Crystal record: Ta3NbNi4Ga4 (P-43m)

Ta3NbNi4Ga4 was built from TaNiGa (F-43m) by replacing 25% of the Ta by Nb in an ordered pattern.

Method
HSE06: hybrid DFT (our DFT code), gave the structure
r2SCAN: meta-GGA DFT (our DFT code), relaxed for itself
SevenNet-l3i5: machine-learned potential, relaxed for itself
rSCAN: meta-GGA DFT (VASP), at the HSE06 geometry

Computing times, on virtual CPUs of a shared AMD EPYC server
Method | k-points | One run
HSE06 (our DFT code) | 5×5×5 | 68 s on 4 CPUs
r2SCAN (our DFT code) | 5×5×5 | 42 s on 1 CPU
rSCAN (VASP) | 5×5×5 | not given
PBE0-1/3 (VASP) | 3×3×3 | not given
SevenNet-l3i5 | n/a | under 1 s on 1 CPU
One run is the wall time to compute the 12-atom cell from scratch, at fixed geometry with those k-points, plus any analysis of its bands, orbitals and charges, which differs between methods.

The properties listed below are for a state with no moment on Ni.

Structure
{"space_group": "P-43m (No. 215)", "abc_angstrom": [5.696, 5.696, 5.696], "angles": [90, 90, 90], "sites": [["Ni", "4e", 0.2501, 0.2501, 0.2501], ["Ga", "1b", 0.5, 0.5, 0.5], ["Ga", "3d", 0, 0, 0.5], ["Nb", "1a", 0, 0, 0], ["Ta", "3c", 0, 0.5, 0.5]]}

Stability
At 0 K, HSE06 finds no imaginary vibration at the zone centre.

Properties
Property | HSE06 | r2SCAN | SevenNet-l3i5 | rSCAN
Band gap (eV) | 0.35 | 0.44 | n/a | 0.36
Formation energy (eV/atom) | −0.401 | −0.407 | −0.278 | n/a
Volume per atom (Å³) | 15.40 | 15.45 | 15.68 | n/a
Bulk modulus (GPa) | n/a | n/a | 172 | n/a
Harmonic-mean electron mass (m_e) | n/a | 0.415 | n/a | 0.355
Harmonic-mean hole mass (m_e) | n/a | 0.23 | n/a | 0.21

In HSE06 the gap is direct in this ordered cell. PBE0-1/3 typically makes a semiconductor's gap 1.1 eV too wide. The hybrid PBE0-1/3 in the program VASP disagrees on the band gap, giving 1.14 eV.